Crystal record: Y3Fe2Cd (P4/mmm)

Y3Fe2Cd was built from Y3Co2Zn (P4/mmm) by replacing Co by Fe, then replacing Zn by Cd.

Our DFT code relaxed the cell in PBEsol, with our DFT code's soft PAW datasets, plane waves to 420 eV, Gaussian smearing of 0.1 eV. A copy was also relaxed with the hybrid HSE06 (our DFT code), the machine-learned potential PET-OMat-S and r2SCAN (our DFT code).

Computing times, on virtual CPUs of a shared AMD EPYC server
Method | k-points | One run
PBEsol (our DFT code) | 11×11×4 | 66 s on 1 CPU
r2SCAN (our DFT code) | 11×11×4 | 84 s on 1 CPU
TASK (VASP) | 11×11×4 | not given
HSE06 (our DFT code) | 9×9×3 | 63 s on 8 CPUs
PET-OMat-S | n/a | under 1 s on 1 CPU
PBEsol+DMFT (w2dynamics) | 12×12×4 | not given
One run is the wall time to compute the 6-atom cell from scratch, at fixed geometry with those k-points, plus any analysis of its bands, orbitals and charges, which differs between methods. DMFT's k-points and times are for primitive cells, which can have fewer atoms, and one run covers its bands and all the iterations of its loop.

HSE06 tends to make a metal's bands too wide and its moments too large, so a GGA is often nearer to measurement. The density of states is a broadened average over interpolated bands, and can be 20% or more from the value at the Fermi level itself. Bulk Y3Fe2Cd was computed with parallel spins. At its relaxed geometry under PBEsol, one antiparallel start ends within 15 meV per magnetic atom, so the true order is left open.

data_Y3Fe2Cd
_symmetry_space_group_name_H-M 'P4/mmm'
_symmetry_Int_Tables_number 123
_cell_length_a 3.394
_cell_length_b 3.394
_cell_length_c 10.798
_cell_angle_alpha 90
_cell_angle_beta 90
_cell_angle_gamma 90
loop_
_atom_site_label
_atom_site_fract_x
_atom_site_fract_y
_atom_site_fract_z
Fe1 0.5 0.5 0.1513
Cd1 0.5 0.5 0.5
Y1 0 0 0
Y2 0 0 0.3005

At 0 K, PBEsol finds no imaginary vibration at the zone centre.

Property | PBEsol | HSE06 | PET-OMat-S | r2SCAN
Formation energy (eV/atom) | 0.012 | n/a | −0.009 | n/a
Spin moment per atom (μB) | 0.42 | 0.93 | n/a | 0.58
Volume per atom (Å³) | 20.73 | n/a | 21.51 | n/a
Bulk modulus (GPa) | 65 | n/a | 47 | n/a
Density of states at E_F (states/eV per atom) | 1.42 | 0.43 | n/a | 0.92
Shear modulus (GPa) | 26 | n/a | 24 | n/a

It has no band gap in PBEsol, and the states at the Fermi level are mainly Fe d and Y d. It has none in HSE06 either. Dynamical mean-field theory (PBEsol+DMFT in w2dynamics; U = 6.6 eV and J = 0.82 eV on Fe d) describes the paramagnet at 600 K. Such results depend on U and J. The paramagnet is a metal whose quasiparticles are damped, so its mass enhancement is rough. It has a mass enhancement of 2.1 and unscreened d moments of up to 1.2 μB.